Orthorhombic Au2InAl3 from first principles

Au2InAl3 was derived from Cu2InAl3 (Fmm2; itself made from Al2Cu by substitution) by replacing Cu by Au.

PBEsol: plane-wave DFT (Quantum ESPRESSO), gave the structure
MACE-MPA-0: machine-learned potential, relaxed for itself

Computing times, on virtual CPUs of a shared server
Method | k-points | One run
PBEsol (Quantum ESPRESSO) | 10×10×10 | 2.1 min on 8 CPUs
LAK (VASP) | 10×10×10 | not given
MACE-MPA-0 | n/a | under 1 s on 1 CPU
One run is the wall time to compute the 6-atom cell from scratch, at fixed geometry with those k-points, plus any analysis of its bands, orbitals and charges, which differs between methods.

A machine-learned potential finds that this structure, once disturbed, distorts and gains at least 21 meV per atom. The density of states is a broadened average over interpolated bands, and can be 20% or more from the value at the Fermi level itself.

The crystal is orthorhombic (Fmm2). Its primitive cell in JSON:
{"lattice_angstrom": [[0.0, 4.5816, 4.319], [2.7652, 0.0, 4.319], [2.7652, 4.5816, 0.0]], "species": ["Al", "Al", "Al", "Au", "Au", "In"], "fractional": [[0.8432, 0.1405, 0.8595], [0.1405, 0.8432, 0.1568], [0.6813, 0.6813, 0.3187], [0.2351, 0.2351, 0.2649], [0.7351, 0.7351, 0.7649], [0.3647, 0.3647, 0.6353]]}

At 0 K, MACE-MPA-0 finds it unstable, with imaginary vibration in a supercell of 48 atoms (down to 40i cm⁻¹).

Property | PBEsol | MACE-MPA-0
Formation energy (eV/atom) | −0.195 | −0.155
Volume per atom (Å³) | 18.24 | 19.01
Bulk modulus (GPa) | n/a | 85
Density of states at E_F (states/eV per atom) | 0.35 | n/a

It has no band gap in PBEsol.